Relaxed structures: TaW2S4Se2

One point defect at a time was put into TaW2S4Se2: S vacancy (site 2 of 4); Se vacancy (next to 1 Ta and 2 W). The perfect cell has 27 atoms. Its lattice was held, and the atoms relaxed.

TaW2S4Se2 (Cm), relaxed in rVV10:
{"group": "Cm", "cell": {"a": 12.676, "b": 3.318, "c": 9.911, "beta": 120.66}, "sites": [["S", "2a", 0.0056, 0, 0.2489], ["S", "2a", 0.0582, 0.5, 0.8652], ["S", "2a", 0.2277, 0, 0.1958], ["S", "2a", 0.3884, 0.5, 0.5227], ["Se", "2a", 0.1535, 0.5, 0.5782], ["Se", "2a", 0.3295, 0, 0.9242], ["Ta", "2a", 0.3355, 0, 0.6627], ["W", "2a", 0.0081, 0, 0.006], ["W", "2a", 0.1684, 0.5, 0.3275]]}

A neutral S vacancy (site 2 of 4) in TaW2S4Se2 (Cm), 27-atom cell, relaxed in r2SCAN+D3(BJ):
26
Lattice="6.2889 -4.9057 0.0579 6.2889 4.9057 0.0579 -5.1026 0 8.3597" pbc="T T T"
Se 8.014 0.043 0.638
Se 8.014 3.227 0.638
Se 1.736 1.635 0.661
S 4.88 -3.27 1.179
S 4.902 0.047 1.167
S 4.902 3.223 1.167
Ta 0.385 -1.581 2.849
Ta 6.646 -3.27 2.901
Ta 6.674 -0.055 2.907
Se 2.192 -3.27 3.56
Se 2.207 0.052 3.649
Se 2.207 3.219 3.649
S -1.029 0.001 4.03
S 5.331 1.635 4.027
S 5.26 -1.636 4.088
W 0.769 -3.27 5.662
W 0.707 0.049 5.703
W 0.707 3.221 5.703
S 2.363 -1.583 6.35
S 8.652 -0.052 6.408
S -0.666 -1.63 6.738
S -0.738 1.635 6.744
S 5.623 -0.005 6.796
W 1.095 1.635 8.242
W 1.115 -1.616 8.372
W 7.404 -0.019 8.429

A neutral S vacancy (site 2 of 4) in TaW2S4Se2 (Cm), 27-atom cell, relaxed in rVV10:
26
Lattice="6.3378 -4.9769 0.0625 6.3378 4.9769 0.0625 -5.1372 0 8.4751" pbc="T T T"
Se 8.097 0.044 0.648
Se 8.097 3.274 0.648
Se 1.767 1.659 0.67
S 4.911 -3.318 1.2
S 4.924 0.042 1.191
S 4.924 3.275 1.191
Ta 0.387 -1.615 2.884
Ta 6.725 -0.044 2.947
Ta 6.698 -3.318 2.952
Se 2.235 -3.318 3.611
Se 2.243 0.049 3.702
Se 2.243 3.269 3.702
S 5.298 -1.658 4.146
S -1.04 -0.001 4.084
S 5.361 1.659 4.092
W 0.776 -3.318 5.743
W 0.715 0.052 5.788
W 0.715 3.266 5.788
S 2.397 -1.604 6.439
S 8.735 -0.055 6.502
S -0.683 -1.654 6.831
S -0.757 1.659 6.843
S 5.655 -0.005 6.894
W 1.1 1.659 8.369
W 1.126 -1.638 8.487
W 7.464 -0.021 8.55

A neutral Se vacancy (next to 1 Ta and 2 W) in TaW2S4Se2 (Cm), 27-atom cell, relaxed in r2SCAN+D3(BJ):
26
Lattice="6.2889 -4.9057 0.0579 6.2889 4.9057 0.0579 -5.1026 0 8.3597" pbc="T T T"
Se 1.736 -1.551 0.65
Se 8.025 -0.084 0.708
S 4.876 -0.003 1.15
S 4.876 3.274 1.15
S 4.86 -3.27 1.189
Ta 6.587 -3.27 2.869
Ta 6.623 -0.018 2.876
Ta 6.623 3.288 2.876
Se 2.172 0.021 3.517
Se 2.172 3.249 3.517
Se 2.164 -3.27 3.56
S -1.01 0.02 4.024
S 5.279 -1.655 4.082
S 5.276 1.635 4.061
W 0.777 -0.003 5.659
W 7.03 1.635 5.737
W 0.777 3.273 5.659
S 2.408 1.635 6.34
S 2.389 -4.86 6.387
S 2.389 -1.681 6.387
S -0.659 -1.615 6.767
S 5.63 -0.02 6.825
S -0.618 1.635 6.757
W 1.08 -1.688 8.382
W 7.369 0.052 8.44
W 1.146 1.635 8.367

A neutral Se vacancy (next to 1 Ta and 2 W) in TaW2S4Se2 (Cm), 27-atom cell, relaxed in rVV10:
26
Lattice="6.3378 -4.9769 0.0625 6.3378 4.9769 0.0625 -5.1372 0 8.4751" pbc="T T T"
Se 1.77 -1.569 0.659
Se 8.108 -0.09 0.721
S 4.868 -3.318 1.211
S 4.903 -0.005 1.173
S 4.903 3.323 1.173
Ta 6.639 -3.318 2.899
Ta 6.675 -0.017 2.922
Ta 6.675 3.335 2.922
Se 2.205 -3.318 3.61
Se 2.211 0.023 3.563
Se 2.211 3.295 3.563
S 5.313 -1.68 4.139
S -1.024 0.021 4.077
S 5.308 1.659 4.123
W 0.786 -0.003 5.741
W 0.786 3.321 5.741
W 7.088 1.659 5.825
S 2.442 1.659 6.433
S 2.424 -4.93 6.482
S 2.424 -1.706 6.482
S -0.674 -1.64 6.863
S 5.664 -0.019 6.925
S -0.634 1.659 6.853
W 1.092 -1.719 8.506
W 1.157 1.659 8.489
W 7.43 0.06 8.568
